Relaxed structures: MgZn4O5

In MgZn4O5, one Zn atom in 12 (site 4 of 4) was replaced by Al, Mn or Ga. All runs used one cell of 30 atoms, in which the atoms and the lattice relaxed.

Al substituting for Zn (site 4 of 4) in MgZn4O5 (R3m), 1 in 12, relaxed in PBE (VASP):
30
Lattice="-4.9097 -2.8346 -0.0019 -0.0013 -5.6669 -0.001 1.6405 0.9471 13.2905" pbc="T T T"
Zn -3.27 -5.67 0.016
Zn -0.001 -5.663 0.017
Zn -1.641 -2.836 0.012
O -3.263 -5.674 2.054
O -0.001 -5.654 2.055
O -1.648 -2.84 2.052
Mg -3.283 -3.784 2.618
Mg -0.001 -3.765 2.619
Mg -1.625 -0.951 2.619
O -3.429 -3.868 4.662
O 0.001 -3.596 4.663
O -1.478 -1.034 4.663
Zn -1.636 -4.722 5.323
Zn -3.271 -1.889 5.323
Al 0.001 -1.888 5.31
O 0.001 -1.888 7.107
O -3.272 -7.555 7.284
O -1.635 -4.722 7.285
Zn -3.27 -5.667 7.975
Zn 0.002 -5.664 7.976
Zn -1.637 -2.834 7.975
O -3.283 -5.658 9.955
O -1.624 -2.826 9.956
O 0.004 -0.012 9.957
Zn -1.643 -6.605 10.636
Zn -3.262 -3.772 10.643
Zn 0.002 -3.785 10.636
O -1.636 -6.609 12.648
O 0.003 -3.778 12.649
O -3.269 -3.776 12.658

Mn substituting for Zn (site 4 of 4) in MgZn4O5 (R3m), 1 in 12, spin-polarized, relaxed in PBE (VASP):
30
Lattice="-4.916 -2.8382 -0.0002 -0.0002 -5.6762 -0.0001 1.639 0.9463 13.3485" pbc="T T T"
Zn -3.278 -5.676 0.016
Zn -1.638 -2.838 0.018
Zn 0 -0.001 0.016
O -3.28 -5.675 2.023
O -1.636 -2.837 2.024
O 0 -0.003 2.023
Mg -1.642 -6.62 2.631
Mg -3.274 -3.782 2.631
Mg 0 -3.788 2.631
O -1.66 -6.61 4.628
O -3.257 -3.772 4.628
O 0 -3.808 4.628
Zn -1.639 -4.73 5.333
Zn -3.277 -1.892 5.333
Mn 0 -1.892 5.329
O -1.638 -4.73 7.336
O -3.277 -1.892 7.336
O 0 -1.892 7.371
Zn -3.272 -5.679 8.021
Zn 0 -5.67 8.021
Zn -1.643 -2.841 8.02
O -3.274 -5.678 10.022
O 0 -5.673 10.022
O -1.641 -2.839 10.022
Zn -3.279 -3.785 10.688
Zn 0 -3.781 10.689
Zn -1.636 -0.947 10.689
O -3.277 -3.784 12.692
O 0 -3.784 12.695
O -1.638 -0.946 12.695

Ga substituting for Zn (site 4 of 4) in MgZn4O5 (R3m), 1 in 12, relaxed in PBE (VASP):
30
Lattice="-4.9243 -2.8431 -0.0022 -0.0014 -5.6837 -0.0011 1.646 0.9503 13.3337" pbc="T T T"
Zn -3.282 -5.685 0.006
Zn -0.002 -5.682 0.007
Zn -1.644 -2.843 0.004
O -3.278 -5.687 2.039
O -0.001 -5.678 2.04
O -1.646 -2.845 2.038
Mg -3.286 -3.791 2.605
Mg 0 -3.784 2.606
Mg -1.636 -0.95 2.606
O -3.362 -3.836 4.646
O 0.001 -3.694 4.647
O -1.558 -0.993 4.647
Zn -1.64 -4.736 5.347
Zn -3.281 -1.894 5.347
Ga 0.002 -1.893 5.333
O 0.002 -1.893 7.229
O -1.64 -4.736 7.32
O -3.281 -1.894 7.32
Zn -3.266 -5.692 8.018
Zn 0.001 -5.665 8.019
Zn -1.655 -2.85 8.019
O -3.287 -5.678 10.003
O -1.633 -2.837 10.004
O 0.004 -0.006 10.006
Zn -1.644 -6.627 10.675
Zn -3.276 -3.786 10.678
Zn 0.002 -3.792 10.676
O -1.64 -6.629 12.688
O -3.278 -3.787 12.693
O 0.003 -3.788 12.689
